Relaxed structures: AgCu

In AgCu, every Ag atom was replaced by Ru, Rh or Ir. Each began in the structure of AgCu, and the atoms and the lattice relaxed within its symmetry.

AgCu (P4/nmm), relaxed in PBEsol (our DFT code):
{"group": "P4/nmm", "origin": 2, "cell": {"a": 2.8, "c": 7.154}, "sites": [["Ag", "2c", 0.25, 0.25, 0.3532], ["Cu", "2c", 0.25, 0.25, 0.898]]}

AgCu (P4/nmm), relaxed in optB86b-vdW (VASP):
{"group": "P4/nmm", "origin": 2, "cell": {"a": 2.82, "c": 7.257}, "sites": [["Ag", "2c", 0.25, 0.25, 0.3538], ["Cu", "2c", 0.25, 0.25, 0.8976]]}

AgCu (P4/nmm), relaxed in TM (VASP):
{"group": "P4/nmm", "origin": 2, "cell": {"a": 2.818, "c": 7.07}, "sites": [["Ag", "2c", 0.25, 0.25, 0.3529], ["Cu", "2c", 0.25, 0.25, 0.8982]]}

RuCu (P4/nmm), relaxed in r2SCAN (our DFT code):
{"group": "P4/nmm", "origin": 2, "cell": {"a": 2.702, "c": 6.952}, "sites": [["Cu", "2c", 0.25, 0.25, 0.8866], ["Ru", "2c", 0.25, 0.25, 0.378]]}

RuCu (P4/nmm), relaxed in PBEsol (our DFT code):
{"group": "P4/nmm", "origin": 2, "cell": {"a": 2.686, "c": 6.944}, "sites": [["Cu", "2c", 0.25, 0.25, 0.886], ["Ru", "2c", 0.25, 0.25, 0.3776]]}

RuCu (P4/nmm), relaxed in optB86b-vdW (VASP):
{"group": "P4/nmm", "origin": 2, "cell": {"a": 2.704, "c": 7.014}, "sites": [["Cu", "2c", 0.25, 0.25, 0.8854], ["Ru", "2c", 0.25, 0.25, 0.3781]]}

RhCu (P4/nmm), relaxed in optB86b-vdW (VASP):
{"group": "P4/nmm", "origin": 2, "cell": {"a": 2.689, "c": 7.101}, "sites": [["Cu", "2c", 0.25, 0.25, 0.8851], ["Rh", "2c", 0.25, 0.25, 0.3718]]}

RhCu (P4/nmm), relaxed in TM (VASP):
{"group": "P4/nmm", "origin": 2, "cell": {"a": 2.69, "c": 6.976}, "sites": [["Cu", "2c", 0.25, 0.25, 0.8882], ["Rh", "2c", 0.25, 0.25, 0.3693]]}

IrCu (P4/nmm), relaxed in optB86b-vdW (VASP):
{"group": "P4/nmm", "origin": 2, "cell": {"a": 2.727, "c": 7.073}, "sites": [["Cu", "2c", 0.25, 0.25, 0.887], ["Ir", "2c", 0.25, 0.25, 0.3709]]}

IrCu (P4/nmm), relaxed in TM (VASP):
{"group": "P4/nmm", "origin": 2, "cell": {"a": 2.71, "c": 6.971}, "sites": [["Cu", "2c", 0.25, 0.25, 0.8885], ["Ir", "2c", 0.25, 0.25, 0.3699]]}

IrCu (P4/nmm), held on the lattice of AgCu, relaxed in r2SCAN (our DFT code):
{"group": "P4/nmm", "origin": 2, "cell": {"a": 2.822, "c": 7.221}, "sites": [["Cu", "2c", 0.25, 0.25, 0.8806], ["Ir", "2c", 0.25, 0.25, 0.3768]]}

IrCu (P4/nmm), held on the lattice of AgCu, relaxed in PBEsol (our DFT code):
{"group": "P4/nmm", "origin": 2, "cell": {"a": 2.8, "c": 7.154}, "sites": [["Cu", "2c", 0.25, 0.25, 0.882], ["Ir", "2c", 0.25, 0.25, 0.3755]]}

IrCu (P4/nmm), held on the lattice of AgCu, relaxed in optB86b-vdW (VASP):
{"group": "P4/nmm", "origin": 2, "cell": {"a": 2.82, "c": 7.259}, "sites": [["Cu", "2c", 0.25, 0.25, 0.8811], ["Ir", "2c", 0.25, 0.25, 0.3761]]}
